Relaxed structures: LuGaO3

In LuGaO3, every Lu atom was replaced by Y, In or La. Each began in the structure of LuGaO3, and the atoms and the lattice relaxed within its symmetry.

LuGaO3 (P63/mmc), unstable to distortion according to a learned potential, relaxed in PBEsol (GPAW):
{"group": "P6_3/mmc", "cell": {"a": 3.444, "c": 11.785}, "sites": [["Ga", "2c", "1/3", "2/3", 0.25], ["Lu", "2a", 0, 0, 0], ["O", "2b", 0, 0, 0.25], ["O", "4f", "1/3", "2/3", 0.0852]]}

LuGaO3 (P63/mmc), unstable to distortion according to a learned potential, relaxed in rSCAN (GPAW):
{"group": "P6_3/mmc", "cell": {"a": 3.436, "c": 11.771}, "sites": [["Ga", "2c", "1/3", "2/3", 0.25], ["Lu", "2a", 0, 0, 0], ["O", "2b", 0, 0, 0.25], ["O", "4f", "1/3", "2/3", 0.0862]]}

YGaO3 (P63/mmc), unstable to distortion according to a learned potential, relaxed in PBEsol (GPAW):
{"group": "P6_3/mmc", "cell": {"a": 3.507, "c": 11.665}, "sites": [["Ga", "2c", "1/3", "2/3", 0.25], ["O", "2b", 0, 0, 0.25], ["O", "4f", "1/3", "2/3", 0.085], ["Y", "2a", 0, 0, 0]]}

YGaO3 (P63/mmc), unstable to distortion according to a learned potential, relaxed in rSCAN (GPAW):
{"group": "P6_3/mmc", "cell": {"a": 3.503, "c": 11.666}, "sites": [["Ga", "2c", "1/3", "2/3", 0.25], ["O", "2b", 0, 0, 0.25], ["O", "4f", "1/3", "2/3", 0.0862], ["Y", "2a", 0, 0, 0]]}

InGaO3 (P63/mmc), relaxed in rSCAN (GPAW):
{"group": "P6_3/mmc", "cell": {"a": 3.338, "c": 12.041}, "sites": [["Ga", "2c", "1/3", "2/3", 0.25], ["In", "2a", 0, 0, 0], ["O", "2b", 0, 0, 0.25], ["O", "4f", "1/3", "2/3", 0.0863]]}

LaGaO3 (P63/mmc), unstable to distortion according to a learned potential, relaxed in PBE (VASP):
{"group": "P6_3/mmc", "cell": {"a": 3.832, "c": 11.388}, "sites": [["Ga", "2c", "1/3", "2/3", 0.25], ["La", "2a", 0, 0, 0], ["O", "2b", 0, 0, 0.25], ["O", "4f", "1/3", "2/3", 0.0874]]}

InGaO3 (P63/mmc), held on the lattice of LuGaO3, relaxed in PBE (VASP):
{"group": "P6_3/mmc", "cell": {"a": 3.481, "c": 11.802}, "sites": [["Ga", "2c", "1/3", "2/3", 0.25], ["In", "2a", 0, 0, 0], ["O", "2b", 0, 0, 0.25], ["O", "4f", "1/3", "2/3", 0.0847]]}

InGaO3 (P63/mmc), held on the lattice of LuGaO3, relaxed in PBEsol (GPAW):
{"group": "P6_3/mmc", "cell": {"a": 3.444, "c": 11.787}, "sites": [["Ga", "2c", "1/3", "2/3", 0.25], ["In", "2a", 0, 0, 0], ["O", "2b", 0, 0, 0.25], ["O", "4f", "1/3", "2/3", 0.0835]]}

InGaO3 (P63/mmc), held on the lattice of LuGaO3, relaxed in rSCAN (GPAW):
{"group": "P6_3/mmc", "cell": {"a": 3.436, "c": 11.775}, "sites": [["Ga", "2c", "1/3", "2/3", 0.25], ["In", "2a", 0, 0, 0], ["O", "2b", 0, 0, 0.25], ["O", "4f", "1/3", "2/3", 0.0842]]}
